Relaxed structures: BaSrTe2

The crystal structure of BaSrTe2 was changed from P4/mmm to R-3m or R3m. The composition was held, and the atoms and the lattice relaxed within each structure's symmetry.

BaSrTe2 (P4/mmm), relaxed in WC (Quantum ESPRESSO):
{"group": "P4/mmm", "cell": {"a": 4.81, "c": 6.801}, "sites": [["Ba", "1a", 0, 0, 0], ["Sr", "1d", 0.5, 0.5, 0.5], ["Te", "1b", 0, 0, 0.5], ["Te", "1c", 0.5, 0.5, 0]]}

BaSrTe2 (R3m), relaxed in WC (Quantum ESPRESSO):
{"group": "R3m", "cell": {"a": 4.694, "c": 24.609}, "sites": [["Ba", "3a", 0, 0, 0], ["Sr", "3a", 0, 0, 0.1692], ["Te", "3a", 0, 0, 0.5798], ["Te", "3a", 0, 0, 0.7563]]}
